Tetragonal Co6PdGaN2 from first principles

The starting structure is that of Mn3GaN (Pm-3m), with half of the Ga replaced by Pd and Mn replaced by Co in one ordered arrangement.

VASP relaxed the cell in PBEsol, with PBE PAW potentials (N, Co, Ga_d, Pd), a 520 eV cutoff, Gaussian smearing of 0.1 eV. A copy was also relaxed with the machine-learned potential MACE-MPA-0.

Computing times, on virtual CPUs of a shared server
Method | k-points | One run
PBEsol (VASP) | 8×8×4 | 3.9 min on 4 CPUs
MACE-MPA-0 | n/a | under 1 s on 1 CPU
One run is the wall time to compute the 10-atom cell from scratch, at fixed geometry with those k-points, plus any analysis of its bands, orbitals and charges, which differs between methods.

The density of states is a broadened average over interpolated bands, and can be 20% or more from the value at the Fermi level itself. The spins were started parallel, and another order may lie lower.

The crystal is tetragonal (P4/mmm). Its primitive cell in POSCAR format:
Co6PdGaN2
1.0
2.624 0 2.624
2.624 0 -2.624
0 7.4415 0
N Co Ga Pd
2 6 1 1
Direct
0.5 0.5 0.2466
0.5 0.5 0.7534
0.5 0 0.2624
0 0.5 0.2624
0.5 0.5 0
0.5 0 0.7376
0 0.5 0.7376
0.5 0.5 0.5
0 0 0.5
0 0 0

Property | Method and value
Formation energy (eV/atom) | PBEsol gives −0.172, MACE-MPA-0 gives −0.100
Spin moment per atom (μB) | PBEsol gives 0.67
Volume per atom (Å³) | PBEsol gives 10.25, MACE-MPA-0 gives 10.47
Bulk modulus (GPa) | MACE-MPA-0 gives 222
Density of states at E_F (states/eV per atom) | PBEsol gives 1.10

It has no band gap in PBEsol, and the states at the Fermi level are mainly Co d.

At 0 K, MACE-MPA-0 finds no imaginary vibration in a supercell of 40 atoms.